Relaxed structures: V2O3

In V2O3, one V atom in 16 was replaced by Ti, Co or Sn. All runs used one cell of 40 atoms, in which the atoms and the lattice relaxed.

V2O3 (R-3c), spin-polarized, relaxed in PBEsol:
{"group": "R-3c", "cell": {"a": 4.775, "c": 14.228}, "sites": [["O", "18e", 0, 0.3257, 0.75], ["V", "12c", 0, 0, 0.1602]]}

Ti substituting for V in V2O3 (R-3c), 1 in 16, spin-polarized, relaxed in PBEsol:
{"group": "R3", "cell": {"a": 9.586, "c": 14.217}, "sites": [["O", "9b", 0.0003, 0.1626, 0.2513], ["O", "9b", 0.0005, 0.3375, 0.7504], ["O", "9b", 0.0028, 0.8392, 0.7486], ["O", "9b", 0.005, 0.6704, 0.5835], ["O", "9b", 0.0051, 0.8351, 0.0843], ["O", "9b", 0.0075, 0.1754, 0.5824], ["O", "9b", 0.1657, 0.6707, 0.0841], ["O", "9b", 0.1668, 0.4982, 0.5825], ["Ti", "3a", 0, 0, 0.6555], ["V", "3a", 0, 0, 0.162], ["V", "3a", 0, 0, 0.3415], ["V", "3a", 0, 0, 0.8393], ["V", "9b", 0.0021, 0.5021, 0.8401], ["V", "9b", 0.1665, 0.3335, 0.9941], ["V", "9b", 0.1676, 0.83, 0.4928], ["V", "9b", 0.1697, 0.34, 0.6732]]}

Co substituting for V in V2O3 (R-3c), 1 in 16, spin-polarized, relaxed in PBEsol:
{"group": "R3", "cell": {"a": 9.563, "c": 14.149}, "sites": [["Co", "3a", 0, 0, 0.4087], ["O", "9b", 0.0006, 0.1633, 0.9995], ["O", "9b", 0.0011, 0.6639, 0.001], ["O", "9b", 0.0033, 0.8359, 0.502], ["O", "9b", 0.004, 0.8339, 0.8331], ["O", "9b", 0.0047, 0.3345, 0.8334], ["O", "9b", 0.005, 0.1765, 0.3328], ["O", "9b", 0.1668, 0.6706, 0.8329], ["O", "9b", 0.1679, 0.4969, 0.3326], ["V", "3a", 0, 0, 0.0894], ["V", "3a", 0, 0, 0.588], ["V", "3a", 0, 0, 0.9098], ["V", "9b", 0.0005, 0.4993, 0.4101], ["V", "9b", 0.1655, 0.8313, 0.2427], ["V", "9b", 0.1663, 0.3338, 0.4233], ["V", "9b", 0.1683, 0.8316, 0.9246]]}

Co substituting for V in V2O3 (R-3c), 1 in 16, spin-polarized, relaxed in r2SCAN (doubtful):
{"group": "R3", "cell": {"a": 9.913, "c": 13.965}, "sites": [["Co", "3a", 0, 0, 0.6546], ["O", "9b", 0.0011, 0.8391, 0.753], ["O", "9b", 0.0016, 0.344, 0.7488], ["O", "9b", 0.0025, 0.6569, 0.25], ["O", "9b", 0.011, 0.8323, 0.0833], ["O", "9b", 0.0114, 0.1837, 0.5821], ["O", "9b", 0.1565, 0.0007, 0.2506], ["O", "9b", 0.1662, 0.6773, 0.0848], ["O", "9b", 0.1672, 0.4924, 0.5826], ["V", "3a", 0, 0, 0.1524], ["V", "3a", 0, 0, 0.3481], ["V", "3a", 0, 0, 0.8417], ["V", "9b", 0.0012, 0.5017, 0.6522], ["V", "9b", 0.0026, 0.5019, 0.3463], ["V", "9b", 0.1639, 0.3356, 0.1821], ["V", "9b", 0.166, 0.3369, 0.4854]]}

Sn substituting for V in V2O3 (R-3c), 1 in 16, spin-polarized, relaxed in PBEsol (doubtful):
{"group": "R3", "cell": {"a": 9.676, "c": 14.238}, "sites": [["O", "9b", 0.0008, 0.1661, 0.9154], ["O", "9b", 0.0015, 0.3396, 0.7513], ["O", "9b", 0.0047, 0.8373, 0.0854], ["O", "9b", 0.0089, 0.6719, 0.5835], ["O", "9b", 0.0093, 0.1891, 0.5807], ["O", "9b", 0.0121, 0.8457, 0.7456], ["O", "9b", 0.1615, 0.0007, 0.254], ["O", "9b", 0.1628, 0.6713, 0.0856], ["Sn", "3a", 0, 0, 0.645], ["V", "3a", 0, 0, 0.1657], ["V", "3a", 0, 0, 0.345], ["V", "3a", 0, 0, 0.8411], ["V", "9b", 0.0096, 0.5077, 0.8408], ["V", "9b", 0.1661, 0.8327, 0.995], ["V", "9b", 0.1697, 0.8243, 0.4902], ["V", "9b", 0.1733, 0.3534, 0.6737]]}
